Computed properties of Li2TaSbO6 (R-3)

Li2TaSbO6 was built from Li2TaNbO6 (R-3; itself made from LiNbO3 by substitution) by replacing Nb by Sb.

How was it computed?
Structure relaxed by PBE in a DFT program. Also run on that structure: the hybrid r2SCANh and r2SCAN. Relaxed separately: the machine-learned potential PET-OMat-S.

Computing times, on virtual CPUs of a shared Intel Xeon (Granite Rapids) server
Method | k-points | One run
PBE | 6×6×6 | 38 s on 1 CPU
r2SCAN | 6×6×6 | 2.1 min on 1 CPU
r2SCANh | 4×4×4 | 5 min on 1 CPU
PET-OMat-S | n/a | 1.3 s on 1 CPU
One run is the wall time to compute the 10-atom cell from scratch, at fixed geometry with those k-points, plus any analysis of its bands, orbitals and charges, which differs between methods.

In PBE, the valence edge lies off the points of symmetry and was only roughly located, which at times puts the hole mass 10% or more off.

Where are the atoms?
The crystal is trigonal (R-3). Its primitive cell in POSCAR format:
Li2TaSbO6
1.0
2.6067 1.505 4.5877
-2.6067 1.505 4.5877
0 -3.01 4.5877
Li O Sb Ta
2 6 1 1
Direct
0.2301 0.2301 0.2301
0.7699 0.7699 0.7699
0.7553 0.1249 0.3736
0.3736 0.7553 0.1249
0.2447 0.8751 0.6264
0.8751 0.6264 0.2447
0.6264 0.2447 0.8751
0.1249 0.3736 0.7553
0.5 0.5 0.5
0 0 0

Li has 3 O at 1.98 Å; Ta has 6 O at 2.00 Å; Sb has 6 O at 2.00 Å.

What is known of its stability?
At 0 K, PBE finds it unstable, with imaginary vibration at the zone centre (down to 90i cm⁻¹).

What does the calculation predict?
Band gap (eV): PBE gives 2.94, r2SCANh gives 4.31, r2SCAN gives 3.46
Formation energy (eV/atom): PBE gives −2.154
Volume per atom (Å³): PBE gives 10.80, PET-OMat-S gives 10.80
Bulk modulus (GPa): PBE gives 147, PET-OMat-S gives 144
Harmonic-mean electron mass (m_e): PBE gives 0.633
Harmonic-mean hole mass (m_e): PBE gives 2.27
Shear modulus (GPa): PBE gives 103, PET-OMat-S gives 101

In PBE the gap is indirect; the valence edge is mainly O p; the conduction edge is mainly Ta d, Sb s and O p.